Computed properties of RbNa2Li3P2 (R-3m)

This crystal was derived from RbNa2Cu3P2 (R-3m) by replacing Cu by Li.

How was it computed?
PBEsol: plane-wave DFT (GPAW), gave the structure
HSE06: hybrid DFT (VASP), relaxed for itself
PET-OMAD-S: machine-learned potential, relaxed for itself

Computing times, on virtual CPUs of a shared Intel Xeon server
Method | k-points | One run
PBEsol (GPAW) | 6×6×6 | 1.7 min on 2 CPUs
r2SCAN (GPAW) | 6×6×6 | 2.4 min on 4 CPUs
TASK (VASP) | 6×6×6 | not given
DD-r2SCANH (VASP) | 3×3×3 | not given
HSE06 (VASP) | 3×3×3 | not given
PET-OMAD-S | n/a | under 1 s on 1 CPU
One run is the wall time to compute the 8-atom cell from scratch, at fixed geometry with those k-points, plus any analysis of its bands, orbitals and charges, which differs between methods. One run of DD-r2SCANH (VASP) leaves out the run for its permittivity. Semilocal runs correct the energies, forces and stresses of HSE06 (VASP) for a coarse k-mesh, and a single run's time leaves them out.

The formation energy's elemental references include orthorhombic P. The HSE06 k-mesh is coarse, which can put its gap about 0.05 eV off.

Where are the atoms?
The crystal is trigonal (R-3m). Its primitive cell in POSCAR format:
RbNa2Li3P2
1.0
5.5004 0 0
-2.7502 -4.7635 0
0 3.1756 -6.9897
Na P Li Rb
2 2 3 1
Direct
0.6063 0.2125 0.8188
0.3937 0.7875 0.1812
0.7484 0.4968 0.2452
0.2516 0.5032 0.7548
0 0 0.5
0 0.5 0.5
0.5 0.5 0.5
0 0 0

What is known of its stability?
At 0 K, PBEsol finds it unstable, with imaginary vibration at the zone centre (down to 75i cm⁻¹).

What does the calculation predict?
Property | PBEsol | HSE06 | PET-OMAD-S
Band gap (eV) | 0.88 | 1.60 | n/a
Formation energy (eV/atom) | −0.412 | −0.473 | −0.417
Volume per atom (Å³) | 22.89 | 23.11 | 22.75
Bulk modulus (GPa) | 22 | n/a | 21
Harmonic-mean electron mass (m_e) | 0.166 | 0.198 | n/a
Harmonic-mean hole mass (m_e) | 0.78 | 0.84 | n/a

In PBEsol the gap is indirect; the valence edge is mainly P p; the conduction edge is mainly P s and Na s. TASK in the program VASP disagrees on the band gap, giving 2.51 eV. The hybrid DD-r2SCANH in the program VASP disagrees on the band gap, giving 2.04 eV.